Relaxed structures: Cu3PSe4

Biaxial strain was applied to Cu3PSe4 in the (001) plane. Positive strain is tensile. The atoms and the rest of the lattice relaxed, so that the only stress is the imposed one.

Cu3PSe4 (Pmn21), relaxed in PBEsol (GPAW):
{"group": "Pmn2_1", "cell": {"a": 7.641, "b": 6.634, "c": 6.344}, "sites": [["Cu", "2a", 0, 0.846, 0.001], ["Cu", "4b", 0.246, 0.6763, 0.5131], ["P", "2a", 0, 0.1721, 0.5034], ["Se", "2a", 0, 0.179, 0.8635], ["Se", "2a", 0, 0.8516, 0.3774], ["Se", "4b", 0.245, 0.3377, 0.3855]]}

Cu3PSe4 (Pmn21), -1% biaxial strain in the (001) plane, relaxed in r2SCAN (VASP):
{"group": "Pmn2_1", "cell": {"a": 7.597, "b": 6.601, "c": 6.415}, "sites": [["Cu", "2a", 0, 0.8467, 0.0042], ["Cu", "4b", 0.2466, 0.6762, 0.5153], ["P", "2a", 0, 0.1725, 0.5035], ["Se", "2a", 0, 0.1791, 0.8568], ["Se", "2a", 0, 0.8544, 0.378], ["Se", "4b", 0.2432, 0.3365, 0.3848]]}

Cu3PSe4 (Pmn21), -1% biaxial strain in the (001) plane, relaxed in PBEsol (GPAW):
{"group": "Pmn2_1", "cell": {"a": 7.565, "b": 6.568, "c": 6.384}, "sites": [["Cu", "2a", 0, 0.847, 0.0028], ["Cu", "4b", 0.2461, 0.6768, 0.5157], ["P", "2a", 0, 0.172, 0.5034], ["Se", "2a", 0, 0.1797, 0.8604], ["Se", "2a", 0, 0.8509, 0.3758], ["Se", "4b", 0.2456, 0.3382, 0.3845]]}

Cu3PSe4 (Pmn21), -2% biaxial strain in the (001) plane, relaxed in r2SCAN (VASP):
{"group": "Pmn2_1", "cell": {"a": 7.52, "b": 6.534, "c": 6.453}, "sites": [["Cu", "2a", 0, 0.8477, 0.006], ["Cu", "4b", 0.2471, 0.6772, 0.5178], ["P", "2a", 0, 0.1725, 0.5033], ["Se", "2a", 0, 0.1794, 0.8535], ["Se", "2a", 0, 0.8534, 0.3764], ["Se", "4b", 0.244, 0.3372, 0.3838]]}

Cu3PSe4 (Pmn21), -2% biaxial strain in the (001) plane, relaxed in PBEsol (GPAW):
{"group": "Pmn2_1", "cell": {"a": 7.489, "b": 6.501, "c": 6.429}, "sites": [["Cu", "2a", 0, 0.8487, 0.0047], ["Cu", "4b", 0.2462, 0.6773, 0.5186], ["P", "2a", 0, 0.1716, 0.5031], ["Se", "2a", 0, 0.1808, 0.8569], ["Se", "2a", 0, 0.8498, 0.3739], ["Se", "4b", 0.2464, 0.3385, 0.3835]]}

Cu3PSe4 (Pmn21), -3% biaxial strain in the (001) plane, relaxed in r2SCAN (VASP):
{"group": "Pmn2_1", "cell": {"a": 7.444, "b": 6.468, "c": 6.5}, "sites": [["Cu", "2a", 0, 0.8486, 0.0089], ["Cu", "4b", 0.2483, 0.6767, 0.5205], ["P", "2a", 0, 0.1716, 0.5028], ["Se", "2a", 0, 0.1794, 0.8498], ["Se", "2a", 0, 0.8511, 0.3754], ["Se", "4b", 0.2449, 0.337, 0.3824]]}

Cu3PSe4 (Pmn21), -3% biaxial strain in the (001) plane, relaxed in PBEsol (GPAW):
{"group": "Pmn2_1", "cell": {"a": 7.412, "b": 6.435, "c": 6.476}, "sites": [["Cu", "2a", 0, 0.8513, 0.0064], ["Cu", "4b", 0.2462, 0.6781, 0.5219], ["P", "2a", 0, 0.171, 0.5025], ["Se", "2a", 0, 0.1827, 0.8528], ["Se", "2a", 0, 0.8484, 0.3717], ["Se", "4b", 0.2473, 0.3388, 0.3827]]}

Cu3PSe4 (Pmn21), -3% biaxial strain in the (001) plane, other dimensions held, relaxed in r2SCAN (VASP):
{"group": "Pmn2_1", "cell": {"a": 7.444, "b": 6.468, "c": 6.376}, "sites": [["Cu", "2a", 0, 0.8482, 0.006], ["Cu", "4b", 0.2468, 0.677, 0.5182], ["P", "2a", 0, 0.1723, 0.5029], ["Se", "2a", 0, 0.1799, 0.854], ["Se", "2a", 0, 0.8522, 0.3756], ["Se", "4b", 0.2449, 0.3375, 0.3838]]}

Cu3PSe4 (Pmn21), -3% biaxial strain in the (001) plane, other dimensions held, relaxed in PBEsol (GPAW):
{"group": "Pmn2_1", "cell": {"a": 7.412, "b": 6.435, "c": 6.344}, "sites": [["Cu", "2a", 0, 0.8496, 0.0024], ["Cu", "4b", 0.245, 0.6791, 0.5199], ["P", "2a", 0, 0.172, 0.5026], ["Se", "2a", 0, 0.1825, 0.8573], ["Se", "2a", 0, 0.8501, 0.3717], ["Se", "4b", 0.247, 0.34, 0.3845]]}
